Computed properties of TaReTe4 (Pmma)

This crystal was derived from MoReTe4 (Pmmn; itself made from MoTe2 by substitution) by replacing Mo by Ta, then rearranging the Ta and Re atoms into a pattern of space group Pmma.

How was it computed?
rev-vdW-DF2: plane-wave DFT (VASP), gave the structure
HSE06: hybrid DFT (VASP), at the rev-vdW-DF2 geometry
r2SCAN+rVV10: meta-GGA DFT (VASP), relaxed for itself

Computing times, on virtual CPUs of a shared Intel Xeon server
Method | k-points | One run
rev-vdW-DF2 (VASP) | 9×2×5 | 2.8 min on 12 CPUs
r2SCAN+rVV10 (VASP) | 9×2×5 | 4.1 min on 16 CPUs
TASK (VASP) | 9×2×5 | 5.7 min on 2 CPUs
HSE06 (VASP) | 5×1×3 | 3.2 min on 12 CPUs
HSEsol (VASP) | 5×1×3 | 3.1 min on 12 CPUs
One run is the wall time to compute the 12-atom cell from scratch, at fixed geometry with those k-points, plus any analysis of its bands, orbitals and charges, which differs between methods.

Spin-orbit coupling is left out of the properties listed below, though the crystal holds Re and Te. Optical values are for the mean permittivity over polarisations, from direct transitions, broadened by 0.1 eV or more, and lack excitons, local fields and phonons. They have a k-mesh of their own (12×4×8), which can leave them a few per cent off. For HSE06 they come from the transitions of rev-vdW-DF2, all moved by the difference between the direct gaps, which can jump by a few tenths of an eV where that gap changes its k-point or its bands. The onset of absorption is not the band gap. In tests on known crystals, it was typically 23% too low in PBEsol and 8% too low in r2SCAN, but 9% too high with the hybrid HSE06.

Where are the atoms?
{"space_group": "Pmma (No. 51)", "abc_angstrom": [14.152, 3.574, 6.149], "angles": [90, 90, 90], "sites": [["Ta", "2f", 0.25, 0.5, 0.3319], ["Re", "2e", 0.75, 0, 0.1533], ["Te", "4i", 0.1177, 0, 0.1661], ["Te", "4j", 0.1245, 0.5, 0.6774]]}

Ta has 6 Te at 2.77 to 2.78 Å; Re has 6 Te at 2.71 to 2.73 Å.

What does the calculation predict?
Property | rev-vdW-DF2 | HSE06 | r2SCAN+rVV10
Band gap (eV) | 0.39 | 0.82 | 0.44
Formation energy (eV/atom) | −0.182 | n/a | −0.247
Volume per atom (Å³) | 25.92 | n/a | 26.34
Onset of strong absorption (10 per μm), in eV | 1.06 | 1.32 | 1.10
Reflectance at 589 nm (%) | 43.9 | 42.2 | 40.9
Refractive index at 589 nm | 4.44 | 4.44 | 4.17

In rev-vdW-DF2 the gap is indirect; the valence edge is mainly Ta d, Re d and Te p; the conduction edge is mainly Re d.

What is known of its stability?
At 0 K, r2SCAN+rVV10 finds no imaginary vibration at the zone centre. In rev-vdW-DF2 another ordering, of space group Pmmn, lies 3 meV/atom lower.